Relaxed structures: LiYS2

The amount of Ti in LiYS2 was varied, by putting it in place of one Y atom in cells of 28 and 16 atoms. In each cell the atoms and the lattice relaxed.

Ti substituting for Y in LiYS2 (R-3m), 14.3% Ti, spin-polarized, relaxed in PBE (VASP):
{"group": "R-3", "cell": {"a": 10.215, "c": 18.493}, "sites": [["Li", "3a", 0, 0, 0], ["Li", "18f", 0.0528, 0.2309, 0.6632], ["S", "6c", 0, 0, 0.2497], ["S", "18f", 0.0458, 0.2222, 0.4198], ["S", "18f", 0.0492, 0.2399, 0.9181], ["Ti", "3b", 0, 0, 0.5], ["Y", "18f", 0.0503, 0.242, 0.1658]]}

Ti substituting for Y in LiYS2 (R-3m), 25% Ti, spin-polarized, relaxed in PBE (VASP):
{"group": "R-3m", "cell": {"a": 7.629, "c": 18.449}, "sites": [["Li", "3b", 0, 0, 0.5], ["Li", "9d", 0, 0.5, 0.5], ["S", "6c", 0, 0, 0.2483], ["S", "18h", 0.019, 0.5095, 0.7482], ["Ti", "3a", 0, 0, 0], ["Y", "9e", 0, 0.5, 0]]}
